Relaxed structures: Sc3O

In Sc3O, every Sc atom was replaced by Lu or Bi. Each began in the structure of Sc3O, and the atoms and the lattice relaxed within its symmetry.

Sc3O (P63/mcm), relaxed in PBEsol (our DFT code):
{"group": "P6_3/mcm", "cell": {"a": 5.578, "c": 5.253}, "sites": [["O", "2b", 0, 0, 0], ["Sc", "6g", 0, 0.3176, 0.25]]}

Sc3O (P63/mcm), relaxed in TM (VASP):
{"group": "P6_3/mcm", "cell": {"a": 5.623, "c": 5.308}, "sites": [["O", "2b", 0, 0, 0], ["Sc", "6g", 0, 0.3194, 0.25]]}

Sc3O (P63/mcm), relaxed in HSE06 (our DFT code):
{"group": "P6_3/mcm", "cell": {"a": 5.635, "c": 5.321}, "sites": [["O", "2b", 0, 0, 0], ["Sc", "6g", 0, 0.3162, 0.25]]}

Sc3O (P63/mcm), relaxed in HSE12s+SOC (our DFT code):
{"group": "P6_3/mcm", "cell": {"a": 5.641, "c": 5.317}, "sites": [["O", "2b", 0, 0, 0], ["Sc", "6g", 0, 0.3155, 0.25]]}

Lu3O (P63/mcm), relaxed in TM (VASP):
{"group": "P6_3/mcm", "cell": {"a": 5.964, "c": 5.534}, "sites": [["Lu", "6g", 0, 0.3213, 0.25], ["O", "2b", 0, 0, 0]]}

Lu3O (P63/mcm), relaxed in HSE06 (our DFT code):
{"group": "P6_3/mcm", "cell": {"a": 6.027, "c": 5.616}, "sites": [["Lu", "6g", 0, 0.3188, 0.25], ["O", "2b", 0, 0, 0]]}

Lu3O (P63/mcm), relaxed in HSE12s+SOC (our DFT code):
{"group": "P6_3/mcm", "cell": {"a": 6.041, "c": 5.611}, "sites": [["Lu", "6g", 0, 0.3177, 0.25], ["O", "2b", 0, 0, 0]]}

Bi3O (P63/mcm), unstable to distortion according to a learned potential, relaxed in PBEsol (our DFT code):
{"group": "P6_3/mcm", "cell": {"a": 6.097, "c": 5.749}, "sites": [["Bi", "6g", 0, 0.3461, 0.25], ["O", "2b", 0, 0, 0]]}

Bi3O (P63/mcm), unstable to distortion according to a learned potential, relaxed in r2SCAN (our DFT code):
{"group": "P6_3/mcm", "cell": {"a": 6.155, "c": 5.791}, "sites": [["Bi", "6g", 0, 0.3458, 0.25], ["O", "2b", 0, 0, 0]]}

Bi3O (P63/mcm), unstable to distortion according to a learned potential, relaxed in TM (VASP):
{"group": "P6_3/mcm", "cell": {"a": 6.105, "c": 5.736}, "sites": [["Bi", "6g", 0, 0.3468, 0.25], ["O", "2b", 0, 0, 0]]}

Bi3O (P63/mcm), unstable to distortion according to a learned potential, relaxed in HSE06 (our DFT code):
{"group": "P6_3/mcm", "cell": {"a": 6.131, "c": 5.742}, "sites": [["Bi", "6g", 0, 0.3443, 0.25], ["O", "2b", 0, 0, 0]]}

Bi3O (P63/mcm), unstable to distortion according to a learned potential, relaxed in HSE12s+SOC (our DFT code):
{"group": "P6_3/mcm", "cell": {"a": 6.236, "c": 5.717}, "sites": [["Bi", "6g", 0, 0.3368, 0.25], ["O", "2b", 0, 0, 0]]}

Lu3O (P63/mcm), held on the lattice of Sc3O, relaxed in PBEsol (our DFT code):
{"group": "P6_3/mcm", "cell": {"a": 5.578, "c": 5.253}, "sites": [["Lu", "6g", 0, 0.3298, 0.25], ["O", "2b", 0, 0, 0]]}

Lu3O (P63/mcm), held on the lattice of Sc3O, relaxed in r2SCAN (our DFT code):
{"group": "P6_3/mcm", "cell": {"a": 5.641, "c": 5.32}, "sites": [["Lu", "6g", 0, 0.3273, 0.25], ["O", "2b", 0, 0, 0]]}

Lu3O (P63/mcm), held on the lattice of Sc3O, relaxed in TM (VASP):
{"group": "P6_3/mcm", "cell": {"a": 5.623, "c": 5.307}, "sites": [["Lu", "6g", 0, 0.3289, 0.25], ["O", "2b", 0, 0, 0]]}

Lu3O (P63/mcm), held on the lattice of Sc3O, relaxed in HSE06 (our DFT code):
{"group": "P6_3/mcm", "cell": {"a": 5.635, "c": 5.321}, "sites": [["Lu", "6g", 0, 0.3274, 0.25], ["O", "2b", 0, 0, 0]]}

Lu3O (P63/mcm), held on the lattice of Sc3O, relaxed in HSE12s+SOC (our DFT code):
{"group": "P6_3/mcm", "cell": {"a": 5.641, "c": 5.317}, "sites": [["Lu", "6g", 0, 0.3265, 0.25], ["O", "2b", 0, 0, 0]]}
